Relaxed structures: YFeNi4O8

In YFeNi4O8, every O atom was replaced by C, N or Se. Each began in the structure of YFeNi4O8, and the atoms and the lattice relaxed within its symmetry.

YFeNi4C8 (F-43m), held on the lattice of YFeNi4O8, relaxed in PBE (GPAW):
{"group": "F-43m", "cell": {"a": 8.481}, "sites": [["C", "16e", 0.1291, 0.1291, 0.8709], ["C", "16e", 0.1784, 0.1784, 0.3216], ["Fe", "4d", 0.25, 0.25, 0.75], ["Ni", "16e", 0.1042, 0.1042, 0.1042], ["Y", "4b", 0, 0, 0.5]]}
